Relaxed structures: Ta2WB2

Films of Ta2WB2 with (100) faces were cut to different thicknesses. Each has the bulk's composition, and bare surfaces. Indices refer to the conventional cell of the ordered crystal (P4/mbm). The in-plane lattice was held at the bulk's, and all atoms relaxed.

Ta2WB2 (P4/mbm), relaxed in PBEsol:
{"group": "P4/mbm", "cell": {"a": 6.07, "c": 3.26}, "sites": [["B", "4h", 0.1113, 0.3887, 0.5], ["Ta", "4g", 0.1772, 0.6772, 0], ["W", "2b", 0, 0, 0.5]]}

Ta2WB2 (P4/mbm), relaxed in r2SCAN+SOC:
{"group": "P4/mbm", "cell": {"a": 6.091, "c": 3.276}, "sites": [["B", "4h", 0.1113, 0.3887, 0.5], ["Ta", "4g", 0.1769, 0.6769, 0], ["W", "2b", 0, 0, 0.5]]}

The (100) surface of Ta2WB2 (P4/mbm), 9.1 Å film, relaxed in r2SCAN:
15
Lattice="6.0945 0 0 0 3.2743 0 0 0 21.2212" pbc="T T F"
Ta 5.094 0 6.64
B 0.577 1.637 7.055
W 3.032 1.637 7.494
B 5.363 1.637 8.299
Ta 1.093 0 8.662
Ta 4.1 0 9.509
B 2.384 1.637 9.936
W 0 1.637 10.611
B 3.71 1.637 11.285
Ta 1.995 0 11.712
Ta 5.002 0 12.56
B 0.731 1.637 12.923
W 3.063 1.637 13.727
B 5.518 1.637 14.166
Ta 1.001 0 14.582

The (100) surface of Ta2WB2 (P4/mbm), 9.1 Å film, relaxed in PBEsol:
15
Lattice="6.0698 0 0 0 3.2601 0 0 0 21.2212" pbc="T T F"
Ta 5.065 0 6.653
B 0.578 1.63 7.067
W 3.016 1.63 7.508
B 5.342 1.63 8.306
Ta 1.09 0 8.67
Ta 4.083 0 9.513
B 2.372 1.63 9.939
W 0 1.63 10.611
B 3.698 1.63 11.282
Ta 1.987 0 11.709
Ta 4.98 0 12.551
B 0.728 1.63 12.915
W 3.054 1.63 13.713
B 5.492 1.63 14.154
Ta 1.005 0 14.568

The (100) surface of Ta2WB2 (P4/mbm), 9.1 Å film, relaxed in r2SCAN+SOC:
15
Lattice="6.0908 0 0 0 3.2759 0 0 0 21.2212" pbc="T T F"
Ta 5.1 0 6.641
B 0.583 1.638 7.06
W 3.031 1.638 7.491
B 5.364 1.638 8.3
Ta 1.094 0 8.665
Ta 4.097 0 9.508
B 2.381 1.638 9.936
W 0 1.638 10.611
B 3.709 1.638 11.285
Ta 1.994 0 11.713
Ta 4.997 0 12.556
B 0.727 1.638 12.921
W 3.06 1.638 13.73
B 5.508 1.638 14.161
Ta 0.991 0 14.581

The (100) surface of Ta2WB2 (P4/mbm), 12.1 Å film, relaxed in r2SCAN:
20
Lattice="6.0945 0 0 0 3.2743 0 0 0 24.2561" pbc="T T F"
Ta 5.103 0 6.64
B 0.589 1.637 7.05
W 3.033 1.637 7.487
B 5.377 1.637 8.296
Ta 1.109 0 8.655
Ta 4.116 0 9.505
B 2.393 1.637 9.919
W 6.093 1.637 10.616
B 3.728 1.637 11.272
Ta 1.978 0 11.681
Ta 5.025 0 12.575
B 0.681 1.637 12.984
W 3.046 1.637 13.64
B 5.44 1.637 14.337
Ta 1.069 0 14.752
Ta 4.156 0 15.601
B 2.33 1.637 15.96
W 6.08 1.637 16.769
B 3.636 1.637 17.206
Ta 2.056 0 17.616

The (100) surface of Ta2WB2 (P4/mbm), 12.1 Å film, relaxed in PBEsol:
20
Lattice="6.0698 0 0 0 3.2601 0 0 0 24.2561" pbc="T T F"
Ta 5.075 0 6.659
B 0.59 1.63 7.069
W 3.02 1.63 7.507
B 5.356 1.63 8.31
Ta 1.105 0 8.669
Ta 4.1 0 9.515
B 2.381 1.63 9.928
W 6.069 1.63 10.621
B 3.716 1.63 11.277
Ta 1.971 0 11.684
Ta 5.006 0 12.572
B 0.681 1.63 12.979
W 3.034 1.63 13.635
B 5.416 1.63 14.328
Ta 1.065 0 14.741
Ta 4.14 0 15.587
B 2.321 1.63 15.946
W 6.055 1.63 16.749
B 3.625 1.63 17.187
Ta 2.041 0 17.597

The (100) surface of Ta2WB2 (P4/mbm), 12.1 Å film, relaxed in r2SCAN+SOC:
20
Lattice="6.0908 0 0 0 3.2759 0 0 0 24.2561" pbc="T T F"
Ta 5.106 0 6.64
B 0.593 1.638 7.054
W 3.032 1.638 7.485
B 5.375 1.638 8.297
Ta 1.105 0 8.658
Ta 4.111 0 9.504
B 2.388 1.638 9.918
W 6.088 1.638 10.617
B 3.725 1.638 11.272
Ta 1.976 0 11.681
Ta 5.022 0 12.576
B 0.68 1.638 12.984
W 3.043 1.638 13.64
B 5.433 1.638 14.338
Ta 1.066 0 14.752
Ta 4.151 0 15.598
B 2.33 1.638 15.959
W 6.077 1.638 16.771
B 3.638 1.638 17.202
Ta 2.06 0 17.616

The (100) surface of Ta2WB2 (P4/mbm), 15.2 Å film, relaxed in r2SCAN:
25
Lattice="6.0945 0 0 0 3.2743 0 0 0 27.291" pbc="T T F"
Ta 5.095 0 6.63
B 0.583 1.637 7.041
W 3.028 1.637 7.48
B 5.369 1.637 8.287
Ta 1.096 0 8.646
Ta 4.108 0 9.5
B 2.385 1.637 9.913
W 6.089 1.637 10.607
B 3.72 1.637 11.267
Ta 1.971 0 11.677
Ta 5.014 0 12.564
B 0.675 1.637 12.973
W 3.047 1.637 13.646
B 5.419 1.637 14.318
Ta 1.081 0 14.727
Ta 4.123 0 15.614
B 2.375 1.637 16.024
W 0.005 1.637 16.684
B 3.71 1.637 17.378
Ta 1.986 0 17.791
Ta 4.998 0 18.645
B 0.726 1.637 19.004
W 3.066 1.637 19.811
B 5.511 1.637 20.25
Ta 1 0 20.661

The (100) surface of Ta2WB2 (P4/mbm), 15.2 Å film, relaxed in PBEsol:
25
Lattice="6.0698 0 0 0 3.2601 0 0 0 27.291" pbc="T T F"
Ta 5.065 0 6.655
B 0.583 1.63 7.066
W 3.014 1.63 7.507
B 5.347 1.63 8.307
Ta 1.092 0 8.666
Ta 4.091 0 9.516
B 2.373 1.63 9.927
W 6.065 1.63 10.619
B 3.706 1.63 11.278
Ta 1.963 0 11.685
Ta 4.993 0 12.569
B 0.674 1.63 12.974
W 3.035 1.63 13.646
B 5.396 1.63 14.317
Ta 1.077 0 14.722
Ta 4.107 0 15.606
B 2.363 1.63 16.013
W 0.005 1.63 16.672
B 3.697 1.63 17.364
Ta 1.979 0 17.775
Ta 4.977 0 18.625
B 0.723 1.63 18.984
W 3.056 1.63 19.784
B 5.486 1.63 20.225
Ta 1.004 0 20.636

The (100) surface of Ta2WB2 (P4/mbm), 15.2 Å film, relaxed in r2SCAN+SOC:
25
Lattice="6.0908 0 0 0 3.2759 0 0 0 27.291" pbc="T T F"
Ta 5.1 0 6.632
B 0.587 1.638 7.047
W 3.028 1.638 7.48
B 5.368 1.638 8.29
Ta 1.095 0 8.652
Ta 4.105 0 9.5
B 2.381 1.638 9.913
W 6.085 1.638 10.609
B 3.719 1.638 11.269
Ta 1.971 0 11.678
Ta 5.012 0 12.567
B 0.676 1.638 12.972
W 3.045 1.638 13.646
B 5.414 1.638 14.319
Ta 1.079 0 14.724
Ta 4.12 0 15.613
B 2.372 1.638 16.022
W 0.006 1.638 16.682
B 3.71 1.638 17.378
Ta 1.986 0 17.791
Ta 4.996 0 18.639
B 0.723 1.638 19.001
W 3.063 1.638 19.811
B 5.504 1.638 20.244
Ta 0.991 0 20.659

The (100) surface of Ta2WB2 (P4/mbm), 18.2 Å film, relaxed in r2SCAN:
30
Lattice="6.0945 0 0 0 3.2743 0 0 0 30.326" pbc="T T F"
Ta 5.102 0 6.626
B 0.587 1.637 7.037
W 3.031 1.637 7.475
B 5.374 1.637 8.282
Ta 1.102 0 8.641
Ta 4.113 0 9.491
B 2.39 1.637 9.906
W 0 1.637 10.601
B 3.726 1.637 11.262
Ta 1.976 0 11.671
Ta 5.019 0 12.562
B 0.682 1.637 12.967
W 3.051 1.637 13.638
B 5.425 1.637 14.316
Ta 1.084 0 14.723
Ta 4.131 0 15.603
B 2.378 1.637 16.01
W 0.004 1.637 16.688
B 3.729 1.637 17.359
Ta 1.972 0 17.764
Ta 5.023 0 18.655
B 0.678 1.637 19.064
W 3.047 1.637 19.725
B 5.437 1.637 20.42
Ta 1.066 0 20.835
Ta 4.149 0 21.685
B 2.326 1.637 22.044
W 6.078 1.637 22.851
B 3.634 1.637 23.289
Ta 2.054 0 23.699

The (100) surface of Ta2WB2 (P4/mbm), 18.2 Å film, relaxed in PBEsol:
30
Lattice="6.0698 0 0 0 3.2601 0 0 0 30.326" pbc="T T F"
Ta 5.073 0 6.658
B 0.588 1.63 7.067
W 3.017 1.63 7.508
B 5.352 1.63 8.308
Ta 1.098 0 8.668
Ta 4.097 0 9.514
B 2.378 1.63 9.926
W 0 1.63 10.619
B 3.713 1.63 11.279
Ta 1.968 0 11.685
Ta 4.999 0 12.572
B 0.682 1.63 12.974
W 3.039 1.63 13.644
B 5.403 1.63 14.321
Ta 1.081 0 14.724
Ta 4.116 0 15.602
B 2.368 1.63 16.005
W 0.004 1.63 16.682
B 3.717 1.63 17.352
Ta 1.964 0 17.754
Ta 5.003 0 18.641
B 0.678 1.63 19.047
W 3.035 1.63 19.707
B 5.413 1.63 20.4
Ta 1.062 0 20.812
Ta 4.133 0 21.658
B 2.317 1.63 22.018
W 6.052 1.63 22.818
B 3.622 1.63 23.259
Ta 2.038 0 23.668

The (100) surface of Ta2WB2 (P4/mbm), 18.2 Å film, relaxed in r2SCAN+SOC:
30
Lattice="6.0908 0 0 0 3.2759 0 0 0 30.326" pbc="T T F"
Ta 5.105 0 6.628
B 0.591 1.638 7.043
W 3.031 1.638 7.475
B 5.372 1.638 8.286
Ta 1.1 0 8.648
Ta 4.108 0 9.493
B 2.385 1.638 9.908
W 6.089 1.638 10.604
B 3.723 1.638 11.264
Ta 1.975 0 11.672
Ta 5.016 0 12.564
B 0.682 1.638 12.967
W 3.048 1.638 13.638
B 5.42 1.638 14.318
Ta 1.081 0 14.721
Ta 4.127 0 15.605
B 2.375 1.638 16.008
W 0.003 1.638 16.688
B 3.728 1.638 17.359
Ta 1.97 0 17.762
Ta 5.021 0 18.654
B 0.678 1.638 19.062
W 3.043 1.638 19.722
B 5.43 1.638 20.418
Ta 1.063 0 20.833
Ta 4.145 0 21.678
B 2.327 1.638 22.04
W 6.076 1.638 22.851
B 3.637 1.638 23.283
Ta 2.059 0 23.698
